Relaxed structures: Nb3WO8

Hydrostatic pressure was applied to Nb3WO8. The atoms and the lattice relaxed at each pressure.

Nb3WO8 (Immm), at 5 GPa, relaxed in PBEsol (VASP):
{"group": "Immm", "cell": {"a": 5.619, "b": 6.93, "c": 6.951}, "sites": [["Nb", "2c", 0, 0, 0.5], ["Nb", "4e", 0.2482, 0, 0], ["O", "4g", 0, 0.218, 0], ["O", "4h", 0, 0.2859, 0.5], ["O", "8m", 0.2431, 0.5, 0.2123], ["W", "2d", 0, 0.5, 0]]}

Nb3WO8 (Immm), at 10 GPa, relaxed in PBEsol (VASP):
{"group": "Immm", "cell": {"a": 5.582, "b": 6.896, "c": 6.915}, "sites": [["Nb", "2c", 0, 0, 0.5], ["Nb", "4e", 0.2483, 0, 0], ["O", "4g", 0, 0.2182, 0], ["O", "4h", 0, 0.2855, 0.5], ["O", "8m", 0.2432, 0.5, 0.2128], ["W", "2d", 0, 0.5, 0]]}

Nb3WO8 (Immm), at 20 GPa, relaxed in PBEsol (VASP):
{"group": "Immm", "cell": {"a": 5.515, "b": 6.835, "c": 6.852}, "sites": [["Nb", "2c", 0, 0, 0.5], ["Nb", "4e", 0.2484, 0, 0], ["O", "4g", 0, 0.2185, 0], ["O", "4h", 0, 0.2848, 0.5], ["O", "8m", 0.2433, 0.5, 0.2137], ["W", "2d", 0, 0.5, 0]]}
